Crystal record: Sc2Ag4Cu2B (I4/mmm)

Sc2Ag4Cu2B was built from Sc2Rh4Cu2B (I4/mmm) by replacing Rh by Ag.

r2SCAN: meta-GGA DFT (our DFT code), gave the structure
PBEsol: plane-wave DFT (our DFT code), relaxed for itself
SevenNet-0: machine-learned potential, relaxed for itself
LDA: plane-wave DFT (Quantum ESPRESSO), at the r2SCAN geometry

Computing times, on virtual CPUs of a shared AMD EPYC server
Method | k-points | One run
r2SCAN (our DFT code) | 7×7×7 | 54 s on 1 CPU
r2SCAN (VASP) | 7×7×7 | not given
PBEsol (our DFT code) | 7×7×7 | 33 s on 1 CPU
LDA (Quantum ESPRESSO) | 7×7×7 | not given
MS1 (VASP) | 7×7×7 | not given
r2SCAN+SOC (our DFT code) | 7×7×7 | 66 s on 4 CPUs
SevenNet-0 | n/a | under 1 s on 1 CPU
One run is the wall time to compute the 9-atom cell from scratch, at fixed geometry with those k-points, plus any analysis of its bands, orbitals and charges, which differs between methods.

A machine-learned potential finds that this structure, once disturbed, distorts and gains at least 82 meV per atom. The density of states is a broadened average over interpolated bands, and can be 20% or more from the value at the Fermi level itself.

Property | Method and value
Formation energy (eV/atom) | r2SCAN gives 0.113, PBEsol gives 0.063, SevenNet-0 gives −0.079
Volume per atom (Å³) | r2SCAN gives 16.02, PBEsol gives 15.61, SevenNet-0 gives 15.91
Density of states at E_F (states/eV per atom) | r2SCAN gives 0.70, PBEsol gives 0.73, LDA gives 0.76
Highest phonon at Γ (cm⁻¹) | PBEsol gives 525, SevenNet-0 gives 463

It has no band gap in r2SCAN. The hybrid HSE06 in our DFT code has no result, as it relaxes the crystal to another structure.

At 0 K, PBEsol finds a vibration that is very soft or unstable. In r2SCAN it is unstable against its elements.

{"space_group": "I4/mmm (No. 139)", "abc_angstrom": [6.046, 6.046, 7.887], "angles": [90, 90, 90], "sites": [["B", "2a", 0, 0, 0], ["Sc", "4d", 0, 0.5, 0.25], ["Cu", "4e", 0, 0, 0.2559], ["Ag", "8h", 0.2624, 0.2624, 0]]}